Relaxed structures: TiAlO3

Films of TiAlO3 with (11-20) faces were cut to different thicknesses. Each has the bulk's composition, and bare surfaces. The in-plane lattice was held at the bulk's, and all atoms relaxed.

The (11-20) surface of TiAlO3 (R-3), 7.4 Å film, spin-polarized, relaxed in PBE:
30
Lattice="7.3385 0 0 -0.705 5.3867 0 0 0 19.8338" pbc="T T F"
O 1.582 2.476 6.592
O 6.504 0.764 6.822
O 3.829 4.528 6.8
Ti 2.11 3.998 7.378
Al 0.845 1.087 7.467
Al 5.581 4.44 7.561
Ti 4.714 1.069 7.683
O 0.086 4.58 7.864
O 2.853 0.777 8.186
O 5.249 2.835 8.363
O 0.566 1.772 9.112
O 4.811 5.275 9.095
O 2.601 3.427 9.214
Al 2.358 1.602 9.814
Ti 0.599 3.726 9.84
Ti 6.034 1.661 9.994
Al 4.275 3.785 10.02
O 4.033 1.959 10.62
O 1.823 0.112 10.739
O 6.068 3.614 10.722
O 1.385 2.552 11.471
O 3.78 4.61 11.648
O 6.548 0.807 11.969
Ti 1.92 4.317 12.151
Al 1.052 0.947 12.273
Al 5.788 4.299 12.367
Ti 4.523 1.388 12.455
O 2.805 0.859 13.034
O 0.13 4.623 13.012
O 5.052 2.911 13.242

The (11-20) surface of TiAlO3 (R-3), 9.9 Å film, spin-polarized, relaxed in PBE:
40
Lattice="7.3385 0 0 -0.705 5.3867 0 0 0 22.3006" pbc="T T F"
O 1.588 2.456 6.579
O 6.523 0.751 6.822
O 3.825 4.535 6.768
Ti 2.107 3.976 7.371
Al 0.871 1.074 7.487
Ti 4.683 1.034 7.633
Al 5.593 4.432 7.553
O 0.089 4.558 7.883
O 2.83 0.751 8.188
O 5.225 2.821 8.345
O 0.578 1.778 9.124
O 4.807 5.271 9.068
O 2.596 3.417 9.193
Al 2.342 1.575 9.895
Ti 0.636 3.767 9.877
Ti 6.063 1.657 9.959
Al 4.279 3.719 9.962
O 4.053 1.888 10.572
O 6.106 3.583 10.727
O 1.863 0.089 10.872
O 1.454 2.604 11.429
O 3.844 4.497 11.574
O 6.602 0.806 11.729
Ti 4.593 1.036 12.342
Al 5.671 4.361 12.338
Al 0.975 1.119 12.406
Ti 1.975 4.313 12.424
O 0.016 4.663 13.108
O 2.739 0.915 13.177
O 5.144 2.809 13.232
O 4.725 5.259 13.955
O 0.487 1.943 14.113
O 2.523 3.522 14.417
Ti 5.972 1.66 14.667
Al 4.357 3.648 14.747
Al 2.446 1.619 14.814
Ti 0.505 4.104 14.929
O 4.132 1.942 15.479
O 6.125 3.545 15.533
O 1.729 0.237 15.722
